Relaxed structures: MgLa3Y2

In MgLa3Y2, every La atom was replaced by Ce, Nd, Sm or Lu. Each began in the structure of MgLa3Y2, and the atoms and the lattice relaxed within its symmetry.

MgLa3Y2 (P4/mmm), relaxed in vdW-DF2 (VASP):
{"group": "P4/mmm", "cell": {"a": 3.872, "c": 14.359}, "sites": [["La", "1a", 0, 0, 0], ["La", "2g", 0, 0, 0.3508], ["Mg", "1d", 0.5, 0.5, 0.5], ["Y", "2h", 0.5, 0.5, 0.1739]]}

MgLa3Y2 (P4/mmm), relaxed in AM05+U (VASP):
{"group": "P4/mmm", "cell": {"a": 3.681, "c": 14.301}, "sites": [["La", "1a", 0, 0, 0], ["La", "2g", 0, 0, 0.3463], ["Mg", "1d", 0.5, 0.5, 0.5], ["Y", "2h", 0.5, 0.5, 0.1712]]}

MgLa3Y2 (P4/mmm), relaxed in rev-vdW-DF2 (CP2K):
{"group": "P4/mmm", "cell": {"a": 3.727, "c": 14.624}, "sites": [["La", "1a", 0, 0, 0], ["La", "2g", 0, 0, 0.3447], ["Mg", "1d", 0.5, 0.5, 0.5], ["Y", "2h", 0.5, 0.5, 0.1713]]}

MgLu3Y2 (P4/mmm), relaxed in vdW-DF2 (VASP):
{"group": "P4/mmm", "cell": {"a": 3.557, "c": 14.257}, "sites": [["Lu", "1a", 0, 0, 0], ["Lu", "2g", 0, 0, 0.3494], ["Mg", "1d", 0.5, 0.5, 0.5], ["Y", "2h", 0.5, 0.5, 0.1761]]}

MgLu3Y2 (P4/mmm), relaxed in AM05+U (VASP):
{"group": "P4/mmm", "cell": {"a": 3.464, "c": 14.067}, "sites": [["Lu", "1a", 0, 0, 0], ["Lu", "2g", 0, 0, 0.3455], ["Mg", "1d", 0.5, 0.5, 0.5], ["Y", "2h", 0.5, 0.5, 0.1741]]}

MgLu3Y2 (P4/mmm), relaxed in r2SCAN (VASP):
{"group": "P4/mmm", "cell": {"a": 3.563, "c": 13.983}, "sites": [["Lu", "1a", 0, 0, 0], ["Lu", "2g", 0, 0, 0.3544], ["Mg", "1d", 0.5, 0.5, 0.5], ["Y", "2h", 0.5, 0.5, 0.1769]]}

MgLu3Y2 (P4/mmm), relaxed in HSE06 (our DFT code):
{"group": "P4/mmm", "cell": {"a": 3.593, "c": 14.134}, "sites": [["Lu", "1a", 0, 0, 0], ["Lu", "2g", 0, 0, 0.3546], ["Mg", "1d", 0.5, 0.5, 0.5], ["Y", "2h", 0.5, 0.5, 0.1774]]}

MgLu3Y2 (P4/mmm), relaxed in rev-vdW-DF2 (CP2K):
{"group": "P4/mmm", "cell": {"a": 3.473, "c": 14.085}, "sites": [["Lu", "1a", 0, 0, 0], ["Lu", "2g", 0, 0, 0.3452], ["Mg", "1d", 0.5, 0.5, 0.5], ["Y", "2h", 0.5, 0.5, 0.1741]]}

MgLu3Y2 (P4/mmm), held on the lattice of MgLa3Y2, relaxed in PBEsol (our DFT code):
{"group": "P4/mmm", "cell": {"a": 3.647, "c": 14.392}, "sites": [["Lu", "1a", 0, 0, 0], ["Lu", "2g", 0, 0, 0.3448], ["Mg", "1d", 0.5, 0.5, 0.5], ["Y", "2h", 0.5, 0.5, 0.174]]}

MgLu3Y2 (P4/mmm), held on the lattice of MgLa3Y2, relaxed in AM05+U (VASP):
{"group": "P4/mmm", "cell": {"a": 3.68, "c": 14.305}, "sites": [["Lu", "1a", 0, 0, 0], ["Lu", "2g", 0, 0, 0.3477], ["Mg", "1d", 0.5, 0.5, 0.5], ["Y", "2h", 0.5, 0.5, 0.1749]]}

MgLu3Y2 (P4/mmm), held on the lattice of MgLa3Y2, relaxed in r2SCAN (VASP) (doubtful: it relaxed to a cell whose proportions differ from the given one's by over 8%):
{"group": "P4/mmm", "cell": {"a": 3.879, "c": 13.707}, "sites": [["Lu", "1a", 0, 0, 0], ["Lu", "2g", 0, 0, 0.3579], ["Mg", "1d", 0.5, 0.5, 0.5], ["Y", "2h", 0.5, 0.5, 0.178]]}
